Relaxed structures: MgPb2Sn2Se5

In MgPb2Sn2Se5, every Se atom was replaced by S or Te. Each began in the structure of MgPb2Sn2Se5, and the atoms and the lattice relaxed within its symmetry.

MgPb2Sn2Se5 (Imm2), relaxed in r2SCAN+rVV10+SOC (our DFT code):
{"group": "Imm2", "cell": {"a": 4.169, "b": 5.999, "c": 21.182}, "sites": [["Mg", "2a", 0, 0, 0.4013], ["Pb", "2a", 0, 0, 0.2016], ["Pb", "2a", 0, 0, 0.802], ["Se", "2b", 0, 0.5, 0.1937], ["Se", "2b", 0, 0.5, 0.4027], ["Se", "2b", 0, 0.5, 0.5999], ["Se", "2b", 0, 0.5, 0.8157], ["Se", "2b", 0, 0.5, 0.989], ["Sn", "2a", 0, 0, 0.5968], ["Sn", "2a", 0, 0, 0.9973]]}

MgPb2Sn2Se5 (Imm2), relaxed in TM (VASP):
{"group": "Imm2", "cell": {"a": 4.158, "b": 5.992, "c": 21.159}, "sites": [["Mg", "2a", 0, 0, 0.402], ["Pb", "2a", 0, 0, 0.2026], ["Pb", "2a", 0, 0, 0.8015], ["Se", "2b", 0, 0.5, 0.1934], ["Se", "2b", 0, 0.5, 0.4023], ["Se", "2b", 0, 0.5, 0.6], ["Se", "2b", 0, 0.5, 0.8162], ["Se", "2b", 0, 0.5, 0.9886], ["Sn", "2a", 0, 0, 0.5965], ["Sn", "2a", 0, 0, 0.9971]]}

MgPb2Sn2S5 (Imm2), unstable to distortion according to a learned potential, relaxed in PBEsol (our DFT code):
{"group": "Imm2", "cell": {"a": 3.993, "b": 5.762, "c": 20.366}, "sites": [["Mg", "2a", 0, 0, 0.4017], ["Pb", "2a", 0, 0, 0.2021], ["Pb", "2a", 0, 0, 0.8026], ["S", "2b", 0, 0.5, 0.1928], ["S", "2b", 0, 0.5, 0.4027], ["S", "2b", 0, 0.5, 0.6004], ["S", "2b", 0, 0.5, 0.8169], ["S", "2b", 0, 0.5, 0.9875], ["Sn", "2a", 0, 0, 0.5961], ["Sn", "2a", 0, 0, 0.9972]]}

MgPb2Sn2S5 (Imm2), unstable to distortion according to a learned potential, relaxed in r2SCAN+rVV10+SOC (our DFT code):
{"group": "Imm2", "cell": {"a": 3.993, "b": 5.784, "c": 20.571}, "sites": [["Mg", "2a", 0, 0, 0.4016], ["Pb", "2a", 0, 0, 0.2013], ["Pb", "2a", 0, 0, 0.8029], ["S", "2b", 0, 0.5, 0.192], ["S", "2b", 0, 0.5, 0.4032], ["S", "2b", 0, 0.5, 0.6009], ["S", "2b", 0, 0.5, 0.8181], ["S", "2b", 0, 0.5, 0.9868], ["Sn", "2a", 0, 0, 0.5967], ["Sn", "2a", 0, 0, 0.9964]]}

MgPb2Sn2S5 (Imm2), unstable to distortion according to a learned potential, relaxed in TM (VASP):
{"group": "Imm2", "cell": {"a": 3.981, "b": 5.778, "c": 20.556}, "sites": [["Mg", "2a", 0, 0, 0.402], ["Pb", "2a", 0, 0, 0.2028], ["Pb", "2a", 0, 0, 0.8024], ["S", "2b", 0, 0.5, 0.1915], ["S", "2b", 0, 0.5, 0.4029], ["S", "2b", 0, 0.5, 0.6013], ["S", "2b", 0, 0.5, 0.8185], ["S", "2b", 0, 0.5, 0.986], ["Sn", "2a", 0, 0, 0.5954], ["Sn", "2a", 0, 0, 0.9972]]}

MgPb2Sn2Te5 (Imm2), relaxed in PBEsol (our DFT code):
{"group": "Imm2", "cell": {"a": 4.441, "b": 6.318, "c": 22.183}, "sites": [["Mg", "2a", 0, 0, 0.4013], ["Pb", "2a", 0, 0, 0.2019], ["Pb", "2a", 0, 0, 0.8005], ["Sn", "2a", 0, 0, 0.5966], ["Sn", "2a", 0, 0, 0.9985], ["Te", "2b", 0, 0.5, 0.1955], ["Te", "2b", 0, 0.5, 0.4021], ["Te", "2b", 0, 0.5, 0.599], ["Te", "2b", 0, 0.5, 0.8117], ["Te", "2b", 0, 0.5, 0.9929]]}

MgPb2Sn2Te5 (Imm2), relaxed in r2SCAN+rVV10+SOC (our DFT code):
{"group": "Imm2", "cell": {"a": 4.456, "b": 6.353, "c": 22.354}, "sites": [["Mg", "2a", 0, 0, 0.401], ["Pb", "2a", 0, 0, 0.2012], ["Pb", "2a", 0, 0, 0.8007], ["Sn", "2a", 0, 0, 0.5971], ["Sn", "2a", 0, 0, 0.998], ["Te", "2b", 0, 0.5, 0.1955], ["Te", "2b", 0, 0.5, 0.4025], ["Te", "2b", 0, 0.5, 0.5989], ["Te", "2b", 0, 0.5, 0.8124], ["Te", "2b", 0, 0.5, 0.9927]]}

MgPb2Sn2Te5 (Imm2), relaxed in TM (VASP):
{"group": "Imm2", "cell": {"a": 4.435, "b": 6.322, "c": 22.234}, "sites": [["Mg", "2a", 0, 0, 0.4017], ["Pb", "2a", 0, 0, 0.2023], ["Pb", "2a", 0, 0, 0.8001], ["Sn", "2a", 0, 0, 0.5957], ["Sn", "2a", 0, 0, 0.9983], ["Te", "2b", 0, 0.5, 0.1947], ["Te", "2b", 0, 0.5, 0.4025], ["Te", "2b", 0, 0.5, 0.5991], ["Te", "2b", 0, 0.5, 0.8131], ["Te", "2b", 0, 0.5, 0.9926]]}

MgPb2Sn2S5 (Imm2), held on the lattice of MgPb2Sn2Se5, relaxed in r2SCAN (our DFT code):
{"group": "Imm2", "cell": {"a": 4.196, "b": 6.042, "c": 21.31}, "sites": [["Mg", "2a", 0, 0, 0.4068], ["Pb", "2a", 0, 0, 0.2056], ["Pb", "2a", 0, 0, 0.8113], ["S", "2b", 0, 0.5, 0.1877], ["S", "2b", 0, 0.5, 0.3998], ["S", "2b", 0, 0.5, 0.5971], ["S", "2b", 0, 0.5, 0.8083], ["S", "2b", 0, 0.5, 0.9784], ["Sn", "2a", 0, 0, 0.002], ["Sn", "2a", 0, 0, 0.6029]]}

MgPb2Sn2S5 (Imm2), held on the lattice of MgPb2Sn2Se5, relaxed in PBEsol (our DFT code):
{"group": "Imm2", "cell": {"a": 4.166, "b": 5.975, "c": 21.013}, "sites": [["Mg", "2a", 0, 0, 0.4017], ["Pb", "2a", 0, 0, 0.1991], ["Pb", "2a", 0, 0, 0.805], ["S", "2b", 0, 0.5, 0.1926], ["S", "2b", 0, 0.5, 0.4028], ["S", "2b", 0, 0.5, 0.6013], ["S", "2b", 0, 0.5, 0.8169], ["S", "2b", 0, 0.5, 0.9866], ["Sn", "2a", 0, 0, 0.5985], ["Sn", "2a", 0, 0, 0.9955]]}

MgPb2Sn2S5 (Imm2), held on the lattice of MgPb2Sn2Se5, relaxed in r2SCAN+rVV10+SOC (our DFT code):
{"group": "Imm2", "cell": {"a": 4.169, "b": 5.999, "c": 21.182}, "sites": [["Mg", "2a", 0, 0, 0.404], ["Pb", "2a", 0, 0, 0.2027], ["Pb", "2a", 0, 0, 0.8097], ["S", "2b", 0, 0.5, 0.1887], ["S", "2b", 0, 0.5, 0.4014], ["S", "2b", 0, 0.5, 0.5991], ["S", "2b", 0, 0.5, 0.8127], ["S", "2b", 0, 0.5, 0.9807], ["Sn", "2a", 0, 0, 0.6015], ["Sn", "2a", 0, 0, 0.9994]]}

MgPb2Sn2S5 (Imm2), held on the lattice of MgPb2Sn2Se5, relaxed in TM (VASP):
{"group": "Imm2", "cell": {"a": 4.158, "b": 5.991, "c": 21.156}, "sites": [["Mg", "2a", 0, 0, 0.4023], ["Pb", "2a", 0, 0, 0.2006], ["Pb", "2a", 0, 0, 0.8063], ["S", "2b", 0, 0.5, 0.1905], ["S", "2b", 0, 0.5, 0.4027], ["S", "2b", 0, 0.5, 0.6017], ["S", "2b", 0, 0.5, 0.817], ["S", "2b", 0, 0.5, 0.9835], ["Sn", "2a", 0, 0, 0.5987], ["Sn", "2a", 0, 0, 0.9968]]}
